Relaxed structures: Hf3ZrBi2As2

In Hf3ZrBi2As2, every Zr atom was replaced by Sc, Ti or Ta. Each began in the structure of Hf3ZrBi2As2, and the atoms and the lattice relaxed within its symmetry.

Hf3ZrBi2As2 (P3m1), relaxed in PBEsol (our DFT code):
{"group": "P3m1", "cell": {"a": 3.902, "c": 13.348}, "sites": [["As", "1c", "2/3", "1/3", 0.3955], ["As", "1c", "2/3", "1/3", 0.8987], ["Bi", "1a", 0, 0, 0.6445], ["Bi", "1b", "1/3", "2/3", 0.1467], ["Hf", "1a", 0, 0, 0.0001], ["Hf", "1a", 0, 0, 0.293], ["Hf", "1b", "1/3", "2/3", 0.4981], ["Zr", "1b", "1/3", "2/3", 0.7934]]}

Hf3ZrBi2As2 (P3m1), relaxed in MS0 (VASP):
{"group": "P3m1", "cell": {"a": 3.907, "c": 13.346}, "sites": [["As", "1c", "2/3", "1/3", 0.3952], ["As", "1c", "2/3", "1/3", 0.8999], ["Bi", "1a", 0, 0, 0.6433], ["Bi", "1b", "1/3", "2/3", 0.1471], ["Hf", "1a", 0, 0, 0.001], ["Hf", "1a", 0, 0, 0.2929], ["Hf", "1b", "1/3", "2/3", 0.4975], ["Zr", "1b", "1/3", "2/3", 0.7932]]}

Hf3ZrBi2As2 (P3m1), relaxed in r2SCAN+SOC (our DFT code):
{"group": "P3m1", "cell": {"a": 3.946, "c": 13.368}, "sites": [["As", "1c", "2/3", "1/3", 0.3953], ["As", "1c", "2/3", "1/3", 0.8993], ["Bi", "1a", 0, 0, 0.644], ["Bi", "1b", "1/3", "2/3", 0.1469], ["Hf", "1a", 0, 0, 0.0004], ["Hf", "1a", 0, 0, 0.2929], ["Hf", "1b", "1/3", "2/3", 0.4979], ["Zr", "1b", "1/3", "2/3", 0.7934]]}

Hf3ZrBi2As2 (P3m1), relaxed in HSE06 (our DFT code):
{"group": "P3m1", "cell": {"a": 3.929, "c": 13.409}, "sites": [["As", "1c", "2/3", "1/3", 0.3956], ["As", "1c", "2/3", "1/3", 0.8983], ["Bi", "1a", 0, 0, 0.6449], ["Bi", "1b", "1/3", "2/3", 0.1466], ["Hf", "1a", 0, 0, 0.0001], ["Hf", "1a", 0, 0, 0.2925], ["Hf", "1b", "1/3", "2/3", 0.4988], ["Zr", "1b", "1/3", "2/3", 0.7932]]}

Hf3ZrBi2As2 (P3m1), relaxed in HSEsol (our DFT code):
{"group": "P3m1", "cell": {"a": 3.894, "c": 13.314}, "sites": [["As", "1c", "2/3", "1/3", 0.3956], ["As", "1c", "2/3", "1/3", 0.8984], ["Bi", "1a", 0, 0, 0.6448], ["Bi", "1b", "1/3", "2/3", 0.1466], ["Hf", "1a", 0, 0, 0.0004], ["Hf", "1a", 0, 0, 0.2925], ["Hf", "1b", "1/3", "2/3", 0.4988], ["Zr", "1b", "1/3", "2/3", 0.793]]}

Hf3ZrBi2As2 (P3m1), relaxed in optB88-vdW (CP2K):
{"group": "P3m1", "cell": {"a": 3.986, "c": 13.433}, "sites": [["As", "1c", "2/3", "1/3", 0.3953], ["As", "1c", "2/3", "1/3", 0.8994], ["Bi", "1a", 0, 0, 0.6438], ["Bi", "1b", "1/3", "2/3", 0.1471], ["Hf", "1a", 0, 0, 0.2935], ["Hf", "1a", 0, 0, 0.9994], ["Hf", "1b", "1/3", "2/3", 0.4974], ["Zr", "1b", "1/3", "2/3", 0.7941]]}

Hf3ScBi2As2 (P3m1), relaxed in PBEsol (our DFT code):
{"group": "P3m1", "cell": {"a": 3.895, "c": 13.437}, "sites": [["As", "1c", "2/3", "1/3", 0.3965], ["As", "1c", "2/3", "1/3", 0.8962], ["Bi", "1a", 0, 0, 0.6439], ["Bi", "1b", "1/3", "2/3", 0.1479], ["Hf", "1a", 0, 0, 0.0027], ["Hf", "1a", 0, 0, 0.2933], ["Hf", "1b", "1/3", "2/3", 0.4994], ["Sc", "1b", "1/3", "2/3", 0.7903]]}

Hf3ScBi2As2 (P3m1), relaxed in HSE06 (our DFT code):
{"group": "P3m1", "cell": {"a": 3.931, "c": 13.476}, "sites": [["As", "1c", "2/3", "1/3", 0.3966], ["As", "1c", "2/3", "1/3", 0.8961], ["Bi", "1a", 0, 0, 0.6435], ["Bi", "1b", "1/3", "2/3", 0.148], ["Hf", "1a", 0, 0, 0.0037], ["Hf", "1a", 0, 0, 0.2934], ["Hf", "1b", "1/3", "2/3", 0.4999], ["Sc", "1b", "1/3", "2/3", 0.7888]]}

Hf3ScBi2As2 (P3m1), relaxed in HSEsol (our DFT code):
{"group": "P3m1", "cell": {"a": 3.893, "c": 13.382}, "sites": [["As", "1c", "2/3", "1/3", 0.3967], ["As", "1c", "2/3", "1/3", 0.8958], ["Bi", "1a", 0, 0, 0.6437], ["Bi", "1b", "1/3", "2/3", 0.148], ["Hf", "1a", 0, 0, 0.0036], ["Hf", "1a", 0, 0, 0.2933], ["Hf", "1b", "1/3", "2/3", 0.5], ["Sc", "1b", "1/3", "2/3", 0.7888]]}

Hf3ScBi2As2 (P3m1), relaxed in optB88-vdW (CP2K):
{"group": "P3m1", "cell": {"a": 3.983, "c": 13.487}, "sites": [["As", "1c", "2/3", "1/3", 0.3965], ["As", "1c", "2/3", "1/3", 0.8966], ["Bi", "1a", 0, 0, 0.6435], ["Bi", "1b", "1/3", "2/3", 0.1479], ["Hf", "1a", 0, 0, 0.002], ["Hf", "1a", 0, 0, 0.2941], ["Hf", "1b", "1/3", "2/3", 0.4995], ["Sc", "1b", "1/3", "2/3", 0.7898]]}

Hf3TiBi2As2 (P3m1), relaxed in PBEsol (our DFT code):
{"group": "P3m1", "cell": {"a": 3.858, "c": 13.177}, "sites": [["As", "1c", "2/3", "1/3", 0.3986], ["As", "1c", "2/3", "1/3", 0.8868], ["Bi", "1a", 0, 0, 0.6556], ["Bi", "1b", "1/3", "2/3", 0.1433], ["Hf", "1a", 0, 0, 0.2928], ["Hf", "1a", 0, 0, 0.9933], ["Hf", "1b", "1/3", "2/3", 0.5045], ["Ti", "1b", "1/3", "2/3", 0.7952]]}

Hf3TiBi2As2 (P3m1), relaxed in HSE06 (our DFT code):
{"group": "P3m1", "cell": {"a": 3.883, "c": 13.226}, "sites": [["As", "1c", "2/3", "1/3", 0.3987], ["As", "1c", "2/3", "1/3", 0.8864], ["Bi", "1a", 0, 0, 0.6562], ["Bi", "1b", "1/3", "2/3", 0.1431], ["Hf", "1a", 0, 0, 0.2924], ["Hf", "1a", 0, 0, 0.9932], ["Hf", "1b", "1/3", "2/3", 0.5051], ["Ti", "1b", "1/3", "2/3", 0.7949]]}

Hf3TiBi2As2 (P3m1), relaxed in HSEsol (our DFT code):
{"group": "P3m1", "cell": {"a": 3.847, "c": 13.129}, "sites": [["As", "1c", "2/3", "1/3", 0.3988], ["As", "1c", "2/3", "1/3", 0.8862], ["Bi", "1a", 0, 0, 0.6563], ["Bi", "1b", "1/3", "2/3", 0.1431], ["Hf", "1a", 0, 0, 0.2923], ["Hf", "1a", 0, 0, 0.9933], ["Hf", "1b", "1/3", "2/3", 0.5053], ["Ti", "1b", "1/3", "2/3", 0.7947]]}

Hf3TiBi2As2 (P3m1), relaxed in optB88-vdW (CP2K):
{"group": "P3m1", "cell": {"a": 3.946, "c": 13.259}, "sites": [["As", "1c", "2/3", "1/3", 0.3983], ["As", "1c", "2/3", "1/3", 0.8882], ["Bi", "1a", 0, 0, 0.6544], ["Bi", "1b", "1/3", "2/3", 0.1437], ["Hf", "1a", 0, 0, 0.2929], ["Hf", "1a", 0, 0, 0.9929], ["Hf", "1b", "1/3", "2/3", 0.5039], ["Ti", "1b", "1/3", "2/3", 0.7958]]}

Hf3TaBi2As2 (P3m1), unstable to distortion according to a learned potential, relaxed in PBEsol (our DFT code):
{"group": "P3m1", "cell": {"a": 3.896, "c": 13.036}, "sites": [["As", "1c", "2/3", "1/3", 0.3975], ["As", "1c", "2/3", "1/3", 0.891], ["Bi", "1a", 0, 0, 0.6526], ["Bi", "1b", "1/3", "2/3", 0.1434], ["Hf", "1a", 0, 0, 0.2934], ["Hf", "1a", 0, 0, 0.9927], ["Hf", "1b", "1/3", "2/3", 0.5014], ["Ta", "1b", "1/3", "2/3", 0.798]]}

Hf3TaBi2As2 (P3m1), unstable to distortion according to a learned potential, relaxed in MS0 (VASP):
{"group": "P3m1", "cell": {"a": 3.894, "c": 13.012}, "sites": [["As", "1c", "2/3", "1/3", 0.3975], ["As", "1c", "2/3", "1/3", 0.8909], ["Bi", "1a", 0, 0, 0.6527], ["Bi", "1b", "1/3", "2/3", 0.1434], ["Hf", "1a", 0, 0, 0.2934], ["Hf", "1a", 0, 0, 0.9925], ["Hf", "1b", "1/3", "2/3", 0.5016], ["Ta", "1b", "1/3", "2/3", 0.798]]}

Hf3TaBi2As2 (P3m1), unstable to distortion according to a learned potential, relaxed in r2SCAN+SOC (our DFT code):
{"group": "P3m1", "cell": {"a": 3.94, "c": 13.022}, "sites": [["As", "1c", "2/3", "1/3", 0.3976], ["As", "1c", "2/3", "1/3", 0.8908], ["Bi", "1a", 0, 0, 0.6526], ["Bi", "1b", "1/3", "2/3", 0.1433], ["Hf", "1a", 0, 0, 0.2934], ["Hf", "1a", 0, 0, 0.9918], ["Hf", "1b", "1/3", "2/3", 0.5017], ["Ta", "1b", "1/3", "2/3", 0.7989]]}

Hf3TaBi2As2 (P3m1), unstable to distortion according to a learned potential, relaxed in HSE06 (our DFT code):
{"group": "P3m1", "cell": {"a": 3.923, "c": 13.072}, "sites": [["As", "1c", "2/3", "1/3", 0.3976], ["As", "1c", "2/3", "1/3", 0.8907], ["Bi", "1a", 0, 0, 0.6531], ["Bi", "1b", "1/3", "2/3", 0.1432], ["Hf", "1a", 0, 0, 0.2929], ["Hf", "1a", 0, 0, 0.9921], ["Hf", "1b", "1/3", "2/3", 0.5023], ["Ta", "1b", "1/3", "2/3", 0.7982]]}

Hf3TaBi2As2 (P3m1), unstable to distortion according to a learned potential, relaxed in HSEsol (our DFT code):
{"group": "P3m1", "cell": {"a": 3.887, "c": 12.983}, "sites": [["As", "1c", "2/3", "1/3", 0.3976], ["As", "1c", "2/3", "1/3", 0.8909], ["Bi", "1a", 0, 0, 0.6529], ["Bi", "1b", "1/3", "2/3", 0.1433], ["Hf", "1a", 0, 0, 0.2928], ["Hf", "1a", 0, 0, 0.9925], ["Hf", "1b", "1/3", "2/3", 0.5023], ["Ta", "1b", "1/3", "2/3", 0.7978]]}

Hf3TaBi2As2 (P3m1), unstable to distortion according to a learned potential, relaxed in optB88-vdW (CP2K):
{"group": "P3m1", "cell": {"a": 3.983, "c": 13.12}, "sites": [["As", "1c", "2/3", "1/3", 0.3974], ["As", "1c", "2/3", "1/3", 0.8913], ["Bi", "1a", 0, 0, 0.6521], ["Bi", "1b", "1/3", "2/3", 0.1438], ["Hf", "1a", 0, 0, 0.294], ["Hf", "1a", 0, 0, 0.9913], ["Hf", "1b", "1/3", "2/3", 0.5008], ["Ta", "1b", "1/3", "2/3", 0.7994]]}

Hf3TaBi2As2 (P3m1), held on the lattice of Hf3ZrBi2As2, relaxed in r2SCAN (our DFT code):
{"group": "P3m1", "cell": {"a": 3.948, "c": 13.386}, "sites": [["As", "1c", "2/3", "1/3", 0.3974], ["As", "1c", "2/3", "1/3", 0.8908], ["Bi", "1a", 0, 0, 0.6532], ["Bi", "1b", "1/3", "2/3", 0.1432], ["Hf", "1a", 0, 0, 0.2933], ["Hf", "1a", 0, 0, 0.9917], ["Hf", "1b", "1/3", "2/3", 0.5013], ["Ta", "1b", "1/3", "2/3", 0.7991]]}

Hf3TaBi2As2 (P3m1), held on the lattice of Hf3ZrBi2As2, relaxed in PBEsol (our DFT code):
{"group": "P3m1", "cell": {"a": 3.902, "c": 13.347}, "sites": [["As", "1c", "2/3", "1/3", 0.3974], ["As", "1c", "2/3", "1/3", 0.8909], ["Bi", "1a", 0, 0, 0.6532], ["Bi", "1b", "1/3", "2/3", 0.1432], ["Hf", "1a", 0, 0, 0.2936], ["Hf", "1a", 0, 0, 0.9922], ["Hf", "1b", "1/3", "2/3", 0.5009], ["Ta", "1b", "1/3", "2/3", 0.7986]]}

Hf3TaBi2As2 (P3m1), held on the lattice of Hf3ZrBi2As2, relaxed in HSE06 (our DFT code):
{"group": "P3m1", "cell": {"a": 3.929, "c": 13.409}, "sites": [["As", "1c", "2/3", "1/3", 0.3975], ["As", "1c", "2/3", "1/3", 0.8905], ["Bi", "1a", 0, 0, 0.6537], ["Bi", "1b", "1/3", "2/3", 0.143], ["Hf", "1a", 0, 0, 0.2929], ["Hf", "1a", 0, 0, 0.9915], ["Hf", "1b", "1/3", "2/3", 0.5019], ["Ta", "1b", "1/3", "2/3", 0.7988]]}

Hf3TaBi2As2 (P3m1), held on the lattice of Hf3ZrBi2As2, relaxed in HSEsol (our DFT code):
{"group": "P3m1", "cell": {"a": 3.894, "c": 13.313}, "sites": [["As", "1c", "2/3", "1/3", 0.3975], ["As", "1c", "2/3", "1/3", 0.8906], ["Bi", "1a", 0, 0, 0.6535], ["Bi", "1b", "1/3", "2/3", 0.1431], ["Hf", "1a", 0, 0, 0.2929], ["Hf", "1a", 0, 0, 0.9919], ["Hf", "1b", "1/3", "2/3", 0.502], ["Ta", "1b", "1/3", "2/3", 0.7984]]}

Hf3TaBi2As2 (P3m1), held on the lattice of Hf3ZrBi2As2, relaxed in optB88-vdW (CP2K):
{"group": "P3m1", "cell": {"a": 3.987, "c": 13.432}, "sites": [["As", "1c", "2/3", "1/3", 0.3972], ["As", "1c", "2/3", "1/3", 0.8913], ["Bi", "1a", 0, 0, 0.6526], ["Bi", "1b", "1/3", "2/3", 0.1437], ["Hf", "1a", 0, 0, 0.294], ["Hf", "1a", 0, 0, 0.991], ["Hf", "1b", "1/3", "2/3", 0.5003], ["Ta", "1b", "1/3", "2/3", 0.7999]]}
